Relaxed structures: Ba2V3O9

In Ba2V3O9, one O atom in 18 (site 7 of 9) was replaced by Al or Ge. All runs used one cell of 28 atoms, in which the atoms and the lattice relaxed.

Ba2V3O9 (P21), spin-polarized, relaxed in r2SCAN+rVV10:
{"group": "P2_1", "cell": {"a": 8.131, "b": 5.915, "c": 9.267, "beta": 114.25}, "sites": [["Ba", "2a", 0.194, 0.0044, 0.0883], ["Ba", "2a", 0.2147, 0.4784, 0.7351], ["O", "2a", 0.0008, 0.273, 0.2012], ["O", "2a", 0.0148, 0.7264, 0.1889], ["O", "2a", 0.0317, 0.0395, 0.568], ["O", "2a", 0.2562, 0.4895, 0.0482], ["O", "2a", 0.3187, 0.4906, 0.4355], ["O", "2a", 0.3337, 0.0065, 0.4277], ["O", "2a", 0.399, 0.0148, 0.9242], ["O", "2a", 0.4821, 0.7513, 0.7066], ["O", "2a", 0.4946, 0.2415, 0.7068], ["V", "2a", 0.0757, 0.5056, 0.3148], ["V", "2a", 0.4723, 0.4977, 0.1768], ["V", "2a", 0.48, 0.2152, 0.4892]]}

Ba2V3O9 (P21), spin-polarized, relaxed in r2SCANh:
{"group": "P2_1", "cell": {"a": 8.306, "b": 5.882, "c": 9.34, "beta": 114.46}, "sites": [["Ba", "2a", 0.2034, 0.0038, 0.0891], ["Ba", "2a", 0.2047, 0.4753, 0.7323], ["O", "2a", 0.0078, 0.2718, 0.1997], ["O", "2a", 0.0167, 0.0434, 0.5717], ["O", "2a", 0.0194, 0.726, 0.1829], ["O", "2a", 0.277, 0.4904, 0.0494], ["O", "2a", 0.322, 0.4913, 0.4262], ["O", "2a", 0.3385, 0.0066, 0.4246], ["O", "2a", 0.3796, 0.0141, 0.9063], ["O", "2a", 0.4741, 0.75, 0.7019], ["O", "2a", 0.4849, 0.2418, 0.7018], ["V", "2a", 0.0833, 0.5067, 0.3094], ["V", "2a", 0.481, 0.2159, 0.4889], ["V", "2a", 0.4853, 0.4974, 0.1836]]}

Ge substituting for O (site 7 of 9) in Ba2V3O9 (P21), 1 in 18, spin-polarized, relaxed in r2SCAN (doubtful):
28
Lattice="0.0422 -6.0426 -0.085 -8.1793 0.0623 0.078 3.8712 -0.1577 -8.7964" pbc="T T T"
O 0.191 -5.529 -8.489
O -2.423 -0.309 -8.134
Ba -3.145 -3.008 -7.677
V -1.036 -6.054 -7.304
O 3.115 -4.803 -7.22
O 2.894 -1.515 -7.043
O -1.262 -4.627 -6.342
O -0.847 -1.372 -6.163
V -4.928 -6.091 -6.128
Ba 1.195 -3.297 -5.853
O -3.335 -0.118 -5.31
O 2.076 -5.94 -5.035
O -2.903 -3.01 -4.953
V -2.228 -4.754 -4.522
V -2.053 -1.424 -4.438
O -1.084 -5.862 -3.8
O -0.931 -3.018 -3.479
O -6.317 -2.76 -3.318
O -3.572 -4.743 -3.179
O -3.158 -1.432 -2.803
V -2.824 -3.199 -2.655
V 0.53 -3.061 -2.409
Ba -5.561 -0.178 -2.263
O -7.431 -4.416 -1.444
O 0.564 -1.759 -1.328
O -1.99 -3.405 -0.987
Ba -1.379 -0.078 -0.833
Ge -3.677 -3.443 -0.261

Ge substituting for O (site 7 of 9) in Ba2V3O9 (P21), 1 in 18, spin-polarized, relaxed in PBEsol:
28
Lattice="0.0459 -5.9662 -0.0781 -8.1516 0.0668 0.068 3.8487 -0.1503 -8.6545" pbc="T T T"
O 0.196 -5.43 -8.353
O -2.407 -0.32 -8.034
Ba -3.126 -2.945 -7.532
V -1.025 -5.983 -7.178
O 3.113 -4.72 -7.126
O 2.873 -1.5 -6.928
O -1.256 -4.541 -6.216
V -4.894 -5.993 -6.028
O -0.849 -1.384 -6.046
Ba 1.188 -3.269 -5.783
O -3.295 -0.123 -5.235
O 2.084 -5.816 -4.923
O -2.93 -2.952 -4.842
V -2.161 -4.696 -4.419
V -2.05 -1.372 -4.362
O -1.037 -5.865 -3.673
O -0.945 -3.031 -3.486
O -6.313 -2.71 -3.275
O -3.546 -4.715 -3.128
O -3.205 -1.391 -2.763
V -2.831 -3.145 -2.681
V 0.501 -3.028 -2.366
Ba -5.573 -0.174 -2.206
O -7.405 -4.365 -1.398
O 0.525 -1.723 -1.294
O -1.973 -3.325 -1.032
Ba -1.402 -0.061 -0.811
Ge -3.676 -3.352 -0.298

Ge substituting for O (site 7 of 9) in Ba2V3O9 (P21), 1 in 18, spin-polarized, relaxed in r2SCAN+rVV10 (doubtful):
28
Lattice="0.0483 -6.0038 -0.0721 -8.0511 0.0701 0.1404 3.878 -0.1421 -8.7825" pbc="T T T"
O 0.219 -5.472 -8.477
O -2.394 -0.249 -8.05
Ba -3.044 -2.984 -7.608
V -0.972 -5.988 -7.248
O 3.074 -4.748 -7.194
O 2.885 -1.497 -7.075
O -1.153 -4.565 -6.271
O -0.796 -1.364 -6.138
V -4.865 -0.036 -5.99
Ba 1.242 -3.227 -5.804
O -3.226 -0.091 -5.276
O 2.057 -5.952 -5.023
O -2.863 -2.972 -4.897
V -2.107 -4.701 -4.452
V -1.975 -1.395 -4.407
O -0.967 -5.841 -3.738
O -0.873 -3.029 -3.481
O -6.121 -2.791 -3.199
O -3.465 -4.729 -3.129
O -3.086 -1.389 -2.774
V -2.77 -3.156 -2.624
V 0.569 -3.06 -2.381
Ba -5.462 -0.147 -2.2
O -7.289 -4.38 -1.313
O 0.583 -1.738 -1.334
O -1.928 -3.345 -0.958
Ba -1.371 -0.083 -0.824
Ge -3.62 -3.39 -0.241
